Crystal record: Ho11Mn4Pb9 (Cmmm)

The starting structure is that of Y11Ni4In9 (Cmmm), with Y replaced by Ho, Ni replaced by Mn, and In replaced by Pb.

VASP relaxed the atoms and the lattice in PBE, with PBE PAW potentials (Mn_pv, Ho_3, Pb_d), a 520 eV cutoff, Gaussian smearing of 0.1 eV and 2×2×6 k-points along the computed cell's own vectors. The spins are collinear and spin–orbit coupling is left out, so no moment has an orbital part. An atom's moment is the part within a sphere round it, so the atoms' moments needn't add up to the cell's. In a test, such moments on V to Ni lay typically 0.2 to 0.4 μB from measured ordered moments. In a test, a search of spin orders like the one below ended with antiparallel spins for three in four known antiferromagnets, and with parallel ones for seven in eight ferromagnets.

Computing times, on virtual CPUs of a shared Intel Xeon server
Method | k-points | Work | Runs | Total CPU time
PBE (VASP) | 2×2×6 | 1 cell of 24 atoms, relaxed | 6 | 11 h
A total includes any relaxation, mostly from another method's geometry, and further runs for band edges, spin states, other properties or references, whose cells and meshes can differ.

The 4f electrons of Ho are frozen in the core, as in Ho³⁺, so no computed moment includes theirs. By Hund's rules the free ion has 10 μB, from spin and orbit together, and a crystal's field can lower that. The PBE formation energy is against the pure elements, each relaxed by the same method, and has no fitted corrections. In a test on known compounds, such values lay typically 0.05 eV per atom from measured enthalpies, and over 0.18 in one case of ten. It doesn't show whether the crystal is stable against other compounds.

The crystal is orthorhombic (Cmmm). Its 24-atom cell in fractional coordinates:
a, b, c = 12.693, 12.693, 4.136 Å; α, β, γ = 90°, 90°, 112.56°
Mn 0.2553 0.4493 0.5
Mn 0.7447 0.5507 0.5
Mn 0.4493 0.2553 0.5
Mn 0.5507 0.7447 0.5
Ho 0.0807 0.4141 0
Ho 0.9193 0.5859 0
Ho 0.4141 0.0807 0
Ho 0.5859 0.9193 0
Ho 0.6303 0.3697 0
Ho 0.3697 0.6303 0
Ho 0.8304 0.1696 0
Ho 0.1696 0.8304 0
Ho 0 0 0
Ho 0.3037 0.3037 0
Ho 0.6963 0.6963 0
Pb 0.8524 0.3794 0.5
Pb 0.1476 0.6206 0.5
Pb 0.3794 0.8524 0.5
Pb 0.6206 0.1476 0.5
Pb 0.0637 0.2181 0.5
Pb 0.9363 0.7819 0.5
Pb 0.2181 0.0637 0.5
Pb 0.7819 0.9363 0.5
Pb 0.5 0.5 0.5

Spin moments in μB, without the 4f electrons of Ho, in the same order of atoms:
PBE: 3.12 3.12 3.12 3.12 −0.21 −0.21 −0.21 −0.21 −0.19 −0.19 −0.10 −0.10 −0.02 −0.20 −0.20 0.00 0.00 0.00 0.00 0.00 0.00 0.00 0.00 −0.01

Property | Method and value
Net spin moment of the 24-atom cell, without the 4f electrons of Ho | PBE gives 10.72 μB
Formation energy | PBE gives −0.237 eV/atom
Volume | PBE gives 25.64 Å³ per atom

In PBE the state given has parallel spins, and no gap or one of under 0.1 eV. Its spins started with sizes of 4 μB on Mn. The crystal was first relaxed from a start with parallel spins, and two other patterns of signs were then tried at that geometry. The first state is the one given. The nearest other had antiparallel spins that cancel, and lay 42 meV per atom of Mn above it. An order that wasn't tried may lie lower. The relaxation kept the symmetry of the atoms and their starting spins. Any distortions of under 0.02 Å were then averaged out.